Relaxed structures: IrPt2PdSi4

A uniaxial stress strained IrPt2PdSi4 along [001]. Positive strain is tensile. Indices refer to the conventional cell of the ordered crystal (Pm). The atoms and the rest of the lattice relaxed, so that the only stress is the imposed one.

IrPt2PdSi4 (Pm), -1.5% uniaxial strain along [001], relaxed in PBE (VASP):
{"group": "Pm", "cell": {"a": 5.57, "b": 3.613, "c": 5.947, "beta": 90.4}, "sites": [["Ir", "1a", 0.0007, 0, 0.806], ["Pd", "1a", 0.5018, 0, 0.6923], ["Pt", "1b", 0.0014, 0.5, 0.1946], ["Pt", "1b", 0.5035, 0.5, 0.3056], ["Si", "1a", 0.1719, 0, 0.4231], ["Si", "1a", 0.6827, 0, 0.0805], ["Si", "1b", 0.3072, 0.5, 0.91], ["Si", "1b", 0.831, 0.5, 0.5879]]}

IrPt2PdSi4 (Pm), +1.5% uniaxial strain along [001], relaxed in PBE (VASP):
{"group": "Pm", "cell": {"a": 5.55, "b": 3.554, "c": 6.128, "beta": 90.42}, "sites": [["Ir", "1a", 0.9997, 0, 0.804], ["Pd", "1a", 0.5007, 0, 0.6938], ["Pt", "1b", 0.0021, 0.5, 0.1952], ["Pt", "1b", 0.5043, 0.5, 0.306], ["Si", "1a", 0.1744, 0, 0.4269], ["Si", "1a", 0.6834, 0, 0.0758], ["Si", "1b", 0.3058, 0.5, 0.9151], ["Si", "1b", 0.8295, 0.5, 0.5832]]}

IrPt2PdSi4 (Pm), +3% uniaxial strain along [001], relaxed in PBE (VASP):
{"group": "Pm", "cell": {"a": 5.544, "b": 3.523, "c": 6.218, "beta": 90.43}, "sites": [["Ir", "1a", 0.999, 0, 0.8029], ["Pd", "1a", 0.5001, 0, 0.6946], ["Pt", "1b", 0.0026, 0.5, 0.1956], ["Pt", "1b", 0.5049, 0.5, 0.3063], ["Si", "1a", 0.1759, 0, 0.4287], ["Si", "1a", 0.6839, 0, 0.0736], ["Si", "1b", 0.3051, 0.5, 0.9174], ["Si", "1b", 0.8284, 0.5, 0.5809]]}

IrPt2PdSi4 (Pm), +3% uniaxial strain along [001], other dimensions held, relaxed in PBE (VASP):
{"group": "Pm", "cell": {"a": 5.558, "b": 3.584, "c": 6.218, "beta": 90.42}, "sites": [["Ir", "1a", 0.9977, 0, 0.8026], ["Pd", "1a", 0.4985, 0, 0.6949], ["Pt", "1b", 0.0047, 0.5, 0.1963], ["Pt", "1b", 0.5073, 0.5, 0.305], ["Si", "1a", 0.1758, 0, 0.4268], ["Si", "1a", 0.6854, 0, 0.076], ["Si", "1b", 0.3028, 0.5, 0.9146], ["Si", "1b", 0.8278, 0.5, 0.5837]]}
